Relaxed structures: MgTe

The outermost plane of Te on both faces of a (001) film of MgTe was replaced by S or Se. The film has 8 atoms in its cell. They relaxed, at the in-plane lattice that an earlier step gave it.

A (001) film of MgTe, about 12 Å thick, relaxed in PBE (VASP):
8
Lattice="4.2251 0 0 0 4.2251 0 0 0 21.9593" pbc="T T F"
Te 0 1.408 6.321
Mg 2.113 3.521 6.743
Mg 0 1.408 9.249
Te 2.113 3.521 9.573
Te 0 1.408 12.386
Mg 2.113 3.521 12.71
Mg 0 1.408 15.216
Te 2.113 3.521 15.638

A (001) film of MgTe, about 12 Å thick, with S for the outermost Te, relaxed in PBE (VASP):
8
Lattice="4.2251 0 0 0 4.2251 0 0 0 22.3237" pbc="T T F"
S 0 1.408 6.782
Mg 2.113 3.521 6.993
Mg 0 1.408 9.263
Te 2.113 3.521 9.755
Te 0 1.408 12.568
Mg 2.113 3.521 13.06
Mg 0 1.408 15.33
S 2.113 3.521 15.542

A (001) film of MgTe, about 12 Å thick, with Se for the outermost Te, relaxed in PBE (VASP):
8
Lattice="4.2251 0 0 0 4.2251 0 0 0 22.3237" pbc="T T F"
Se 0 1.408 6.705
Mg 2.113 3.521 6.966
Mg 0 1.408 9.354
Te 2.113 3.521 9.759
Te 0 1.408 12.565
Mg 2.113 3.521 12.97
Mg 0 1.408 15.357
Se 2.113 3.521 15.619
